Relaxed structures: Ir2PtGe4

Films of Ir2PtGe4 with (001) faces were cut to different thicknesses. Each has the bulk's composition, and bare surfaces. Indices refer to the conventional cell of the ordered crystal (C2/m). The in-plane lattice was held at the bulk's, and all atoms relaxed.

Ir2PtGe4 (C2/m), relaxed in PBEsol (GPAW):
{"group": "C2/m", "cell": {"a": 12.057, "b": 3.643, "c": 6.156, "beta": 113.91}, "sites": [["Ge", "4i", 0.0973, 0.5, 0.2964], ["Ge", "4i", 0.1634, 0, 0.8471], ["Ir", "4i", 0.2469, 0.5, 0.6931], ["Pt", "2a", 0, 0, 0]]}

The (001) surface of Ir2PtGe4 (C2/m), 5.6 Å film, relaxed in r2SCAN (VASP):
7
Lattice="3.6547 0 0 -1.8274 6.0687 0 0 0 16.4525" pbc="T T F"
Ge 0 2.892 6.529
Ir 1.827 1.29 6.755
Ge 1.827 5.802 7.172
Pt 1.827 3.556 8.226
Ge 1.827 1.311 9.28
Ir 1.827 5.823 9.698
Ge 0 4.221 9.924

The (001) surface of Ir2PtGe4 (C2/m), 5.6 Å film, relaxed in PBEsol (GPAW):
7
Lattice="3.6431 0 0 -1.8215 6.0284 0 0 0 16.4525" pbc="T T F"
Ge 0 2.895 6.53
Ir 1.822 1.285 6.765
Ge 1.822 5.76 7.158
Pt 1.822 3.533 8.226
Ge 1.822 1.306 9.295
Ir 1.822 5.781 9.687
Ge 0 4.17 9.922

The (001) surface of Ir2PtGe4 (C2/m), 11.3 Å film, relaxed in r2SCAN (VASP):
14
Lattice="3.6547 0 0 -1.8274 6.0687 0 0 0 22.0791" pbc="T T F"
Ir 1.827 1.299 6.632
Ge 0 2.901 6.592
Ge 1.827 5.829 7.243
Pt 1.827 3.559 8.289
Ge 1.827 1.192 9.106
Ge 0 3.998 9.937
Ir 1.827 5.874 9.91
Ge 0 0.603 12.142
Ir 0 4.795 12.169
Ge 1.827 3.409 12.973
Pt 1.827 1.042 13.79
Ge 0 4.841 14.836
Ir 1.827 3.302 15.447
Ge 0 1.7 15.487

The (001) surface of Ir2PtGe4 (C2/m), 11.3 Å film, relaxed in PBEsol (GPAW):
14
Lattice="3.6431 0 0 -1.8215 6.0284 0 0 0 22.0791" pbc="T T F"
Ge 0 2.887 6.598
Ir 1.822 1.27 6.652
Ge 1.822 5.766 7.263
Pt 1.822 3.504 8.309
Ge 1.822 1.151 9.124
Ir 1.822 5.794 9.924
Ge 0 3.916 9.956
Ge 0 0.654 12.123
Ir 0 4.804 12.155
Ge 1.822 3.419 12.955
Pt 1.822 1.066 13.771
Ge 0 4.833 14.816
Ir 1.822 3.3 15.427
Ge 0 1.683 15.481

The (001) surface of Ir2PtGe4 (C2/m), 16.9 Å film, relaxed in r2SCAN (VASP):
21
Lattice="3.6547 0 0 -1.8274 6.0687 0 0 0 27.7057" pbc="T T F"
Ir 1.827 1.326 6.628
Ge 0 2.923 6.57
Ge 1.827 5.871 7.267
Pt 1.827 3.587 8.268
Ge 1.827 1.22 9.112
Ge 0 4.028 9.909
Ir 1.827 5.901 9.926
Ir 0 4.804 12.142
Ge 0 0.594 12.181
Ge 1.827 3.403 12.979
Pt 1.827 1.044 13.853
Ge 0 4.754 14.726
Ge 0 1.494 15.525
Ir 1.827 3.353 15.564
Ir 0 2.256 17.78
Ge 1.827 4.129 17.797
Ge 1.827 0.868 18.594
Pt 0 4.57 19.438
Ge 0 2.286 20.438
Ir 1.827 0.762 21.077
Ge 1.827 5.234 21.136

The (001) surface of Ir2PtGe4 (C2/m), 16.9 Å film, relaxed in PBEsol (GPAW):
21
Lattice="3.6431 0 0 -1.8215 6.0284 0 0 0 27.7057" pbc="T T F"
Ir 1.822 1.281 6.648
Ge 0 2.89 6.579
Ge 1.822 5.793 7.29
Pt 1.822 3.517 8.287
Ge 1.822 1.165 9.13
Ge 0 3.937 9.929
Ir 1.822 5.807 9.945
Ir 0 4.781 12.14
Ge 0 0.605 12.179
Ge 1.822 3.383 12.979
Pt 1.822 1.037 13.853
Ge 0 4.72 14.726
Ge 0 1.47 15.527
Ir 1.822 3.322 15.565
Ir 0 2.296 17.761
Ge 1.822 4.165 17.777
Ge 1.822 0.909 18.575
Pt 0 4.585 19.419
Ge 0 2.31 20.416
Ir 1.822 0.793 21.058
Ge 1.822 5.213 21.127
